Relaxed structures: ZrPtSSe3

Biaxial strain was applied to ZrPtSSe3 in the (0001) plane. Positive strain is tensile. The atoms and the rest of the lattice relaxed, so that the only stress is the imposed one.

ZrPtSSe3 (P3m1), relaxed in r2SCAN+D3(BJ) (our DFT code):
{"group": "P3m1", "cell": {"a": 3.712, "c": 11.507}, "sites": [["Pt", "1b", "1/3", "2/3", 0.5018], ["S", "1a", 0, 0, 0.87], ["Se", "1a", 0, 0, 0.3885], ["Se", "1c", "2/3", "1/3", 0.1328], ["Se", "1c", "2/3", "1/3", 0.6153], ["Zr", "1b", "1/3", "2/3", 0.9916]]}

ZrPtSSe3 (P3m1), relaxed in rVV10 (our DFT code):
{"group": "P3m1", "cell": {"a": 3.774, "c": 11.454}, "sites": [["Pt", "1b", "1/3", "2/3", 0.5017], ["S", "1a", 0, 0, 0.8686], ["Se", "1a", 0, 0, 0.3848], ["Se", "1c", "2/3", "1/3", 0.1352], ["Se", "1c", "2/3", "1/3", 0.6188], ["Zr", "1b", "1/3", "2/3", 0.991]]}

ZrPtSSe3 (P3m1), relaxed in SCAN+rVV10 (VASP):
{"group": "P3m1", "cell": {"a": 3.705, "c": 11.569}, "sites": [["Pt", "1b", "1/3", "2/3", 0.5016], ["S", "1a", 0, 0, 0.8704], ["Se", "1a", 0, 0, 0.3906], ["Se", "1c", "2/3", "1/3", 0.1329], ["Se", "1c", "2/3", "1/3", 0.6127], ["Zr", "1b", "1/3", "2/3", 0.9919]]}

ZrPtSSe3 (P3m1), relaxed in HSE06+D3(BJ) (VASP):
{"group": "P3m1", "cell": {"a": 3.666, "c": 10.996}, "sites": [["Pt", "1b", "1/3", "2/3", 0.5014], ["S", "1a", 0, 0, 0.8643], ["Se", "1a", 0, 0, 0.3837], ["Se", "1c", "2/3", "1/3", 0.1395], ["Se", "1c", "2/3", "1/3", 0.6192], ["Zr", "1b", "1/3", "2/3", 0.9919]]}

ZrPtSSe3 (P3m1), +0.75% biaxial strain in the (0001) plane, relaxed in r2SCAN+D3(BJ) (our DFT code):
{"group": "P3m1", "cell": {"a": 3.74, "c": 11.433}, "sites": [["Pt", "1b", "1/3", "2/3", 0.5017], ["S", "1a", 0, 0, 0.8705], ["Se", "1a", 0, 0, 0.389], ["Se", "1c", "2/3", "1/3", 0.1326], ["Se", "1c", "2/3", "1/3", 0.6146], ["Zr", "1b", "1/3", "2/3", 0.9915]]}

ZrPtSSe3 (P3m1), +0.75% biaxial strain in the (0001) plane, relaxed in rVV10 (our DFT code):
{"group": "P3m1", "cell": {"a": 3.802, "c": 11.374}, "sites": [["Pt", "1b", "1/3", "2/3", 0.5016], ["S", "1a", 0, 0, 0.869], ["Se", "1a", 0, 0, 0.3852], ["Se", "1c", "2/3", "1/3", 0.1352], ["Se", "1c", "2/3", "1/3", 0.6181], ["Zr", "1b", "1/3", "2/3", 0.9909]]}

ZrPtSSe3 (P3m1), +0.75% biaxial strain in the (0001) plane, relaxed in SCAN+rVV10 (VASP):
{"group": "P3m1", "cell": {"a": 3.733, "c": 11.496}, "sites": [["Pt", "1b", "1/3", "2/3", 0.5016], ["S", "1a", 0, 0, 0.8708], ["Se", "1a", 0, 0, 0.3912], ["Se", "1c", "2/3", "1/3", 0.1326], ["Se", "1c", "2/3", "1/3", 0.6122], ["Zr", "1b", "1/3", "2/3", 0.9917]]}

ZrPtSSe3 (P3m1), +0.75% biaxial strain in the (0001) plane, relaxed in HSE06+D3(BJ) (VASP):
{"group": "P3m1", "cell": {"a": 3.694, "c": 10.929}, "sites": [["Pt", "1b", "1/3", "2/3", 0.5013], ["S", "1a", 0, 0, 0.8649], ["Se", "1a", 0, 0, 0.3844], ["Se", "1c", "2/3", "1/3", 0.1391], ["Se", "1c", "2/3", "1/3", 0.6185], ["Zr", "1b", "1/3", "2/3", 0.9918]]}

ZrPtSSe3 (P3m1), +1.5% biaxial strain in the (0001) plane, relaxed in r2SCAN+D3(BJ) (our DFT code):
{"group": "P3m1", "cell": {"a": 3.768, "c": 11.358}, "sites": [["Pt", "1b", "1/3", "2/3", 0.5017], ["S", "1a", 0, 0, 0.8709], ["Se", "1a", 0, 0, 0.3895], ["Se", "1c", "2/3", "1/3", 0.1325], ["Se", "1c", "2/3", "1/3", 0.614], ["Zr", "1b", "1/3", "2/3", 0.9915]]}

ZrPtSSe3 (P3m1), +1.5% biaxial strain in the (0001) plane, relaxed in rVV10 (our DFT code):
{"group": "P3m1", "cell": {"a": 3.83, "c": 11.294}, "sites": [["Pt", "1b", "1/3", "2/3", 0.5015], ["S", "1a", 0, 0, 0.8694], ["Se", "1a", 0, 0, 0.3856], ["Se", "1c", "2/3", "1/3", 0.1351], ["Se", "1c", "2/3", "1/3", 0.6176], ["Zr", "1b", "1/3", "2/3", 0.9908]]}

ZrPtSSe3 (P3m1), +1.5% biaxial strain in the (0001) plane, relaxed in SCAN+rVV10 (VASP):
{"group": "P3m1", "cell": {"a": 3.76, "c": 11.417}, "sites": [["Pt", "1b", "1/3", "2/3", 0.5017], ["S", "1a", 0, 0, 0.871], ["Se", "1a", 0, 0, 0.3918], ["Se", "1c", "2/3", "1/3", 0.1324], ["Se", "1c", "2/3", "1/3", 0.6118], ["Zr", "1b", "1/3", "2/3", 0.9914]]}

ZrPtSSe3 (P3m1), +1.5% biaxial strain in the (0001) plane, relaxed in HSE06+D3(BJ) (VASP):
{"group": "P3m1", "cell": {"a": 3.721, "c": 10.856}, "sites": [["Pt", "1b", "1/3", "2/3", 0.5013], ["S", "1a", 0, 0, 0.8653], ["Se", "1a", 0, 0, 0.3849], ["Se", "1c", "2/3", "1/3", 0.139], ["Se", "1c", "2/3", "1/3", 0.6178], ["Zr", "1b", "1/3", "2/3", 0.9917]]}

ZrPtSSe3 (P3m1), +2.25% biaxial strain in the (0001) plane, relaxed in r2SCAN+D3(BJ) (our DFT code):
{"group": "P3m1", "cell": {"a": 3.796, "c": 11.282}, "sites": [["Pt", "1b", "1/3", "2/3", 0.5016], ["S", "1a", 0, 0, 0.8713], ["Se", "1a", 0, 0, 0.3899], ["Se", "1c", "2/3", "1/3", 0.1324], ["Se", "1c", "2/3", "1/3", 0.6134], ["Zr", "1b", "1/3", "2/3", 0.9914]]}

ZrPtSSe3 (P3m1), +2.25% biaxial strain in the (0001) plane, relaxed in rVV10 (our DFT code):
{"group": "P3m1", "cell": {"a": 3.859, "c": 11.215}, "sites": [["Pt", "1b", "1/3", "2/3", 0.5014], ["S", "1a", 0, 0, 0.8698], ["Se", "1a", 0, 0, 0.386], ["Se", "1c", "2/3", "1/3", 0.135], ["Se", "1c", "2/3", "1/3", 0.617], ["Zr", "1b", "1/3", "2/3", 0.9907]]}

ZrPtSSe3 (P3m1), +2.25% biaxial strain in the (0001) plane, relaxed in SCAN+rVV10 (VASP):
{"group": "P3m1", "cell": {"a": 3.788, "c": 11.336}, "sites": [["Pt", "1b", "1/3", "2/3", 0.5017], ["S", "1a", 0, 0, 0.8713], ["Se", "1a", 0, 0, 0.3922], ["Se", "1c", "2/3", "1/3", 0.1322], ["Se", "1c", "2/3", "1/3", 0.6113], ["Zr", "1b", "1/3", "2/3", 0.9913]]}

ZrPtSSe3 (P3m1), +2.25% biaxial strain in the (0001) plane, relaxed in HSE06+D3(BJ) (VASP):
{"group": "P3m1", "cell": {"a": 3.749, "c": 10.783}, "sites": [["Pt", "1b", "1/3", "2/3", 0.5013], ["S", "1a", 0, 0, 0.8657], ["Se", "1a", 0, 0, 0.3855], ["Se", "1c", "2/3", "1/3", 0.1388], ["Se", "1c", "2/3", "1/3", 0.6172], ["Zr", "1b", "1/3", "2/3", 0.9915]]}

ZrPtSSe3 (P3m1), +2.25% biaxial strain in the (0001) plane, other dimensions held, relaxed in r2SCAN+D3(BJ) (our DFT code):
{"group": "P3m1", "cell": {"a": 3.796, "c": 11.506}, "sites": [["Pt", "1b", "1/3", "2/3", 0.5016], ["S", "1a", 0, 0, 0.8736], ["Se", "1a", 0, 0, 0.3918], ["Se", "1c", "2/3", "1/3", 0.13], ["Se", "1c", "2/3", "1/3", 0.6115], ["Zr", "1b", "1/3", "2/3", 0.9916]]}

ZrPtSSe3 (P3m1), +2.25% biaxial strain in the (0001) plane, other dimensions held, relaxed in rVV10 (our DFT code):
{"group": "P3m1", "cell": {"a": 3.859, "c": 11.454}, "sites": [["Pt", "1b", "1/3", "2/3", 0.5013], ["S", "1a", 0, 0, 0.8724], ["Se", "1a", 0, 0, 0.3878], ["Se", "1c", "2/3", "1/3", 0.1326], ["Se", "1c", "2/3", "1/3", 0.6149], ["Zr", "1b", "1/3", "2/3", 0.991]]}

ZrPtSSe3 (P3m1), +2.25% biaxial strain in the (0001) plane, other dimensions held, relaxed in SCAN+rVV10 (VASP):
{"group": "P3m1", "cell": {"a": 3.788, "c": 11.571}, "sites": [["Pt", "1b", "1/3", "2/3", 0.5011], ["S", "1a", 0, 0, 0.8744], ["Se", "1a", 0, 0, 0.3935], ["Se", "1c", "2/3", "1/3", 0.1302], ["Se", "1c", "2/3", "1/3", 0.6088], ["Zr", "1b", "1/3", "2/3", 0.992]]}

ZrPtSSe3 (P3m1), +2.25% biaxial strain in the (0001) plane, other dimensions held, relaxed in HSE06+D3(BJ) (VASP):
{"group": "P3m1", "cell": {"a": 3.749, "c": 10.994}, "sites": [["Pt", "1b", "1/3", "2/3", 0.5012], ["S", "1a", 0, 0, 0.8678], ["Se", "1a", 0, 0, 0.3871], ["Se", "1c", "2/3", "1/3", 0.1368], ["Se", "1c", "2/3", "1/3", 0.6154], ["Zr", "1b", "1/3", "2/3", 0.9918]]}
